Relaxed structures: Ga3As2Sb

The As and Sb atoms of Ga3As2Sb were arranged in different patterns on the sites that they share. All patterns used one cell of 12 atoms with 6 of these sites, and the atoms and the lattice relaxed.

Ga3As2Sb (F222), I-4m2 order, relaxed in PBEsol (VASP):
{"group": "F222", "cell": {"a": 5.816, "b": 5.817, "c": 17.437}, "sites": [["As", "8h", 0.25, 0.25, 0.5793], ["Ga", "4a", 0, 0, 0], ["Ga", "8g", 0, 0, 0.3414], ["Sb", "4c", 0.25, 0.25, 0.25]]}

Ga3As2Sb (C2221), relaxed in PBEsol (VASP):
{"group": "C222_1", "cell": {"a": 5.818, "b": 17.395, "c": 5.816}, "sites": [["As", "4b", 0, 0.0845, 0.25], ["As", "4b", 0, 0.2474, 0.75], ["Ga", "4a", 0.2295, 0, 0.5], ["Ga", "8c", 0.2418, 0.1705, 0.0177], ["Sb", "4b", 0, 0.4139, 0.25]]}

Ga3As2Sb (C222), relaxed in PBEsol (VASP):
{"group": "C222", "cell": {"a": 5.815, "b": 17.426, "c": 5.819}, "sites": [["As", "2b", 0, 0.5, 0], ["As", "2d", 0, 0, 0.5], ["As", "4g", 0, 0.1633, 0], ["Ga", "4k", 0.25, 0.25, 0.7753], ["Ga", "8l", 0.241, 0.0796, 0.2454], ["Sb", "4h", 0, 0.3335, 0.5]]}
